Relaxed structures: CoNiAl3

Biaxial strain was applied to CoNiAl3 in the (0001) plane. Positive strain is tensile. The atoms and the rest of the lattice relaxed, so that the only stress is the imposed one.

CoNiAl3 (R3m), -1% biaxial strain in the (0001) plane, spin-polarized, relaxed in PBEsol (VASP):
{"group": "R3m", "cell": {"a": 2.7, "c": 31.249}, "sites": [["Al", "3a", 0, 0, 0.1999], ["Al", "3a", 0, 0, 0.6096], ["Al", "3a", 0, 0, 0.7905], ["Co", "3a", 0, 0, 0.0028], ["Ni", "3a", 0, 0, 0.3973]]}

CoNiAl3 (R3m), -2% biaxial strain in the (0001) plane, spin-polarized, relaxed in PBEsol (VASP):
{"group": "R3m", "cell": {"a": 2.673, "c": 31.613}, "sites": [["Al", "3a", 0, 0, 0.1999], ["Al", "3a", 0, 0, 0.6097], ["Al", "3a", 0, 0, 0.7903], ["Co", "3a", 0, 0, 0.003], ["Ni", "3a", 0, 0, 0.3971]]}

CoNiAl3 (R3m), -3% biaxial strain in the (0001) plane, spin-polarized, relaxed in PBEsol (VASP):
{"group": "R3m", "cell": {"a": 2.645, "c": 31.931}, "sites": [["Al", "3a", 0, 0, 0.1999], ["Al", "3a", 0, 0, 0.6097], ["Al", "3a", 0, 0, 0.7903], ["Co", "3a", 0, 0, 0.0032], ["Ni", "3a", 0, 0, 0.3969]]}

CoNiAl3 (R3m), -3% biaxial strain in the (0001) plane, other dimensions held, spin-polarized, relaxed in PBEsol (VASP):
{"group": "R3m", "cell": {"a": 2.645, "c": 30.907}, "sites": [["Al", "3a", 0, 0, 0.1999], ["Al", "3a", 0, 0, 0.6089], ["Al", "3a", 0, 0, 0.7912], ["Co", "3a", 0, 0, 0.0026], ["Ni", "3a", 0, 0, 0.3974]]}
